Relaxed structures: MgZnO2

In MgZnO2, one Mg atom in 8 was replaced by Al, Ag or In. All runs used one cell of 32 atoms, in which the atoms and the lattice relaxed.

In substituting for Mg in MgZnO2 (P-4m2), 1 in 8, relaxed in PBE (VASP):
{"group": "I-42m", "cell": {"a": 9.372, "c": 9.19}, "sites": [["In", "2a", 0, 0, 0], ["Mg", "2b", 0, 0, 0.5], ["Mg", "4c", 0, 0.5, 0], ["Mg", "8i", 0.2468, 0.2468, 0.498], ["O", "8i", 0.1241, 0.1241, 0.6224], ["O", "8i", 0.1325, 0.1325, 0.1301], ["O", "16j", 0.1241, 0.3749, 0.8787], ["Zn", "16j", 0.0029, 0.2542, 0.746]]}
